Relaxed structures: PbSnSeTe

In PbSnSeTe, every Pb atom was replaced by Mg, Zn, Ge or Cd. Each began in the structure of PbSnSeTe, and the atoms and the lattice relaxed within its symmetry.

PbSnSeTe (R3m), relaxed in PBE (VASP):
{"group": "R3m", "cell": {"a": 4.463, "c": 21.913}, "sites": [["Pb", "3a", 0, 0, 0.2572], ["Se", "3a", 0, 0, 0.0008], ["Sn", "3a", 0, 0, 0.746], ["Te", "3a", 0, 0, 0.4959]]}

MgSnSeTe (R3m), relaxed in PBE (VASP):
{"group": "R3m", "cell": {"a": 4.242, "c": 21.054}, "sites": [["Mg", "3a", 0, 0, 0.26], ["Se", "3a", 0, 0, 0.9879], ["Sn", "3a", 0, 0, 0.7469], ["Te", "3a", 0, 0, 0.5052]]}

ZnSnSeTe (R3m), unstable to distortion according to a learned potential, relaxed in PBE (VASP) (doubtful):
{"group": "R3m", "cell": {"a": 4.129, "c": 26.504}, "sites": [["Se", "3a", 0, 0, 0.0327], ["Sn", "3a", 0, 0, 0.2417], ["Te", "3a", 0, 0, 0.5099], ["Zn", "3a", 0, 0, 0.7158]]}

CdSnSeTe (R3m), held on the lattice of PbSnSeTe, relaxed in PBE (VASP):
{"group": "R3m", "cell": {"a": 4.462, "c": 21.937}, "sites": [["Cd", "3a", 0, 0, 0.2718], ["Se", "3a", 0, 0, 0.9823], ["Sn", "3a", 0, 0, 0.7516], ["Te", "3a", 0, 0, 0.4944]]}
